ZrTiAl6 (P-6m2)

This crystal was modelled from ScTiAl6 (P-6m2) by replacing Sc by Zr.

Structure relaxed by r2SCAN in our DFT code. Relaxed separately: the hybrid HSE06 (our DFT code) and PBEsol (our DFT code).

Computing times, on virtual CPUs of a shared AMD EPYC server
Method | k-points | One run
r2SCAN (our DFT code) | 8×8×8 | 52 s on 1 CPU
PBEsol (our DFT code) | 8×8×8 | 28 s on 1 CPU
r2SCAN+D3(BJ) (our DFT code) | 8×8×8 | 36 s on 1 CPU
MS1 (VASP) | 8×8×8 | not given
HSE06 (our DFT code) | 7×7×7 | 60 s on 4 CPUs
PBEsol+DMFT (w2dynamics) | 8×8×8 | not given
One run is the wall time to compute the 8-atom cell from scratch, at fixed geometry with those k-points, plus any analysis of its bands, orbitals and charges, which differs between methods. DMFT's k-points and times are for primitive cells, which can have fewer atoms, and one run covers its bands and all the iterations of its loop.

The resistivity is only the part that phonons cause in a perfect, ordered crystal, by the Boltzmann equation with harmonic phonons and no thermal expansion. In tests, half of 74 compounds measured 1.1 to 2 times r2SCAN's value, or 1.2 to 2.1 times PBEsol's, in part from their defects. A quarter measured more, carbides often several times as much, and a few about a third less than was computed. The mean over directions is the inverse of the mean conductivity, and is near a polycrystal's value. HSE06 tends to make a metal's bands too wide and its moments too large, so a GGA is often nearer to measurement. The density of states is a broadened average over interpolated bands, and can be 20% or more from the value at the Fermi level itself.

data_ZrTiAl6
_symmetry_space_group_name_H-M 'P-6m2'
_symmetry_Int_Tables_number 187
_cell_length_a 5.661
_cell_length_b 5.661
_cell_length_c 4.735
_cell_angle_alpha 90
_cell_angle_beta 90
_cell_angle_gamma 120
loop_
_atom_site_label
_atom_site_fract_x
_atom_site_fract_y
_atom_site_fract_z
Al1 0.1683 0.3367 0
Al2 0.0121 0.5061 0.5
Zr1 0.6667 0.3333 0
Ti1 0 0 0.5

At 0 K, r2SCAN finds no imaginary vibration in a supercell of 96 atoms.

Property | r2SCAN | HSE06 | PBEsol
Formation energy (eV/atom) | −0.378 | −0.380 | −0.356
Volume per atom (Å³) | 16.43 | 16.47 | 16.31
Resistivity from phonons at 300 K (mean over directions), in μΩ cm | 36.6 | n/a | 30.0
Bulk modulus (GPa) | n/a | n/a | 107
Density of states at E_F (states/eV per atom) | 0.57 | 0.42 | 0.60

It has no band gap in r2SCAN, and the states at the Fermi level are mainly Ti d, Al p and Zr d. It has none in HSE06 either. Dynamical mean-field theory (PBEsol+DMFT in w2dynamics; U = 3.7 eV and J = 0.57 eV on Ti d) describes the paramagnet at 600 K. Such results depend on U and J. The paramagnet is a Fermi liquid. It has a mass enhancement of 1.1 and no large unscreened d moment.